Relaxed structures: InSb

The outermost plane of Sb on both faces of a (110) film of InSb was replaced by N, P or As. The film has 8 atoms in its cell. They relaxed, at the in-plane lattice that an earlier step gave it.

A (110) film of InSb, about 9 Å thick, with N for the outermost Sb, relaxed in PBEsol (VASP):
8
Lattice="6.4971 0 0 0 4.5941 0 0 0 20.5376" pbc="T T F"
N 4.577 0 7.611
In 3.994 2.297 7.651
In 6.211 0 8.946
Sb 1.461 2.297 9.056
Sb 4.709 0 11.482
In 2.963 2.297 11.592
In 0.745 0 12.887
N 1.329 2.297 12.927
